Relaxed structures: Ga3N2As

In Ga3N2As, one N atom in 8 (site 1 of 2) was replaced by O, Si or S. All runs used one cell of 24 atoms, in which the atoms and the lattice relaxed.

Ga3N2As (P3m1), relaxed in r2SCAN (VASP):
{"group": "P3m1", "cell": {"a": 3.435, "c": 8.672}, "sites": [["As", "1b", "1/3", "2/3", 0.0904], ["Ga", "1a", 0, 0, 0.9538], ["Ga", "1b", "1/3", "2/3", 0.3735], ["Ga", "1c", "2/3", "1/3", 0.6644], ["N", "1a", 0, 0, 0.7297], ["N", "1c", "2/3", "1/3", 0.4382]]}

O substituting for N (site 1 of 2) in Ga3N2As (P3m1), 1 in 8, relaxed in r2SCAN (VASP):
{"group": "P3m1", "cell": {"a": 6.953, "c": 8.617}, "sites": [["As", "1c", "2/3", "1/3", 0.0883], ["As", "3d", 0.1673, 0.3347, 0.0885], ["Ga", "1a", 0, 0, 0.96], ["Ga", "1b", "1/3", "2/3", 0.6634], ["Ga", "1c", "2/3", "1/3", 0.3705], ["Ga", "3d", 0.1667, 0.3335, 0.3732], ["Ga", "3d", 0.3456, 0.1728, 0.6639], ["Ga", "3d", 0.5003, 0.0006, 0.9564], ["N", "1b", "1/3", "2/3", 0.4373], ["N", "3d", 0.0003, 0.5002, 0.73], ["N", "3d", 0.3325, 0.1663, 0.4382], ["O", "1a", 0, 0, 0.7298]]}

O substituting for N (site 1 of 2) in Ga3N2As (P3m1), 1 in 8, relaxed in PBEsol (Quantum ESPRESSO):
{"group": "P3m1", "cell": {"a": 6.889, "c": 8.683}, "sites": [["As", "1c", "2/3", "1/3", 0.0903], ["As", "3d", 0.1667, 0.3333, 0.0915], ["Ga", "1a", 0, 0, 0.9533], ["Ga", "1b", "1/3", "2/3", 0.664], ["Ga", "1c", "2/3", "1/3", 0.3733], ["Ga", "3d", 0.0005, 0.5003, 0.9533], ["Ga", "3d", 0.1667, 0.3334, 0.3756], ["Ga", "3d", 0.3455, 0.1727, 0.6633], ["N", "1b", "1/3", "2/3", 0.4392], ["N", "3d", 0.0002, 0.5001, 0.7295], ["N", "3d", 0.3335, 0.1667, 0.4385], ["O", "1a", 0, 0, 0.7249]]}

Si substituting for N (site 1 of 2) in Ga3N2As (P3m1), 1 in 8, relaxed in r2SCAN (VASP):
{"group": "P3m1", "cell": {"a": 6.963, "c": 8.853}, "sites": [["As", "1c", "2/3", "1/3", 0.0777], ["As", "3d", 0.1763, 0.3526, 0.1005], ["Ga", "1a", 0, 0, 0.0004], ["Ga", "1b", "1/3", "2/3", 0.6647], ["Ga", "1c", "2/3", "1/3", 0.3595], ["Ga", "3d", 0.0007, 0.5003, 0.9451], ["Ga", "3d", 0.1689, 0.3378, 0.3785], ["Ga", "3d", 0.3553, 0.1777, 0.6559], ["N", "1b", "1/3", "2/3", 0.4456], ["N", "3d", 0.3436, 0.1718, 0.4294], ["N", "3d", 0.5001, 0.0001, 0.7263], ["Si", "1a", 0, 0, 0.7449]]}

Si substituting for N (site 1 of 2) in Ga3N2As (P3m1), 1 in 8, relaxed in PBEsol (Quantum ESPRESSO):
{"group": "P3m1", "cell": {"a": 6.923, "c": 8.89}, "sites": [["As", "1c", "2/3", "1/3", 0.0784], ["As", "3d", 0.1788, 0.3576, 0.1023], ["Ga", "1a", 0, 0, 0.0035], ["Ga", "1b", "1/3", "2/3", 0.6642], ["Ga", "1c", "2/3", "1/3", 0.3613], ["Ga", "3d", 0.0003, 0.5001, 0.9417], ["Ga", "3d", 0.1688, 0.3375, 0.38], ["Ga", "3d", 0.3555, 0.1778, 0.655], ["N", "1b", "1/3", "2/3", 0.4461], ["N", "3d", 0.0003, 0.5001, 0.7246], ["N", "3d", 0.3428, 0.1714, 0.4294], ["Si", "1a", 0, 0, 0.748]]}

S substituting for N (site 1 of 2) in Ga3N2As (P3m1), 1 in 8, relaxed in r2SCAN (VASP):
{"group": "P3m1", "cell": {"a": 7.074, "c": 8.698}, "sites": [["As", "1c", "2/3", "1/3", 0.0797], ["As", "3d", 0.1752, 0.3503, 0.0927], ["Ga", "1a", 0, 0, 0.0082], ["Ga", "1b", "1/3", "2/3", 0.6658], ["Ga", "1c", "2/3", "1/3", 0.3611], ["Ga", "3d", 0.1687, 0.3374, 0.3741], ["Ga", "3d", 0.3759, 0.188, 0.6533], ["Ga", "3d", 0.5005, 0.001, 0.954], ["N", "1b", "1/3", "2/3", 0.4422], ["N", "3d", 0.3363, 0.1682, 0.4318], ["N", "3d", 0.5018, 0.0036, 0.7284], ["S", "1a", 0, 0, 0.74]]}

S substituting for N (site 1 of 2) in Ga3N2As (P3m1), 1 in 8, relaxed in PBEsol (Quantum ESPRESSO):
{"group": "P3m1", "cell": {"a": 7.025, "c": 8.746}, "sites": [["As", "1c", "2/3", "1/3", 0.0808], ["As", "3d", 0.1768, 0.3536, 0.0951], ["Ga", "1a", 0, 0, 0.0083], ["Ga", "1b", "1/3", "2/3", 0.6661], ["Ga", "1c", "2/3", "1/3", 0.3636], ["Ga", "3d", 0.1685, 0.337, 0.3763], ["Ga", "3d", 0.3765, 0.1882, 0.6521], ["Ga", "3d", 0.5003, 0.0007, 0.9501], ["N", "1b", "1/3", "2/3", 0.443], ["N", "3d", 0.3356, 0.1678, 0.4316], ["N", "3d", 0.5012, 0.0024, 0.727], ["S", "1a", 0, 0, 0.7412]]}
